Computed properties of Cs2OsCl3Br3 (Fmm2)

Cs2OsCl3Br3 was built from K2OsCl3Br3 (Fmm2; itself made from K2OsCl6 by substitution) by replacing K by Cs.

Method
GPAW relaxed the cell in PBEsol, with GPAW's PBE PAW data sets, plane waves to 550 eV, Gaussian smearing of 0.1 eV. That geometry also served for r2SCAN (VASP). A copy was also relaxed with the machine-learned potential MACE-MPA-0.

Computing times, on virtual CPUs of a shared server
Method | k-points | One run
PBEsol (GPAW) | 5×5×5 | 3.1 min on 4 CPUs
r2SCAN (VASP) | 5×5×5 | not given
MACE-MPA-0 | n/a | under 1 s on 1 CPU
One run is the wall time to compute the 9-atom cell from scratch, at fixed geometry with those k-points, plus any analysis of its bands, orbitals and charges, which differs between methods.

The density of states is a broadened average over interpolated bands, and can be 20% or more from the value at the Fermi level itself. PBEsol often misses the gap of magnetic compounds like this one. The formation energy's elemental references include the Br2 molecule. Bulk Cs2OsCl3Br3 was computed with parallel spins. At its relaxed geometry under PBEsol, one antiparallel start ends about 35 meV per magnetic atom higher, and no other order was tried.

Structure
Orthorhombic, Fmm2 (No. 42), with a = 10.208 Å, b = 10.510 Å, c = 10.384 Å
Cl 4a (0, 0, 0.7741), 8c (0, 0.2786, 0.4982)
Cs 8b (1/4, 1/4, 0.2484)
Br 8d (0.2568, 0, 0.4986), 4a (0, 0, 0.2371)
Os 4a (0, 0, 0.9985)

Properties
Property | PBEsol | MACE-MPA-0 | r2SCAN
Formation energy (eV/atom) | −1.195 | −1.235 | n/a
Spin moment per atom (μB) | 0.22 | n/a | 0.22
Volume per atom (Å³) | 30.94 | 35.73 | n/a
Bulk modulus (GPa) | n/a | 8 | n/a
Density of states at E_F (states/eV per atom) | 0.64 | n/a | 0.31

It has no band gap in PBEsol, and the states at the Fermi level are mainly Os d.

Stability
At 0 K, MACE-MPA-0 finds no imaginary vibration in a supercell of 72 atoms.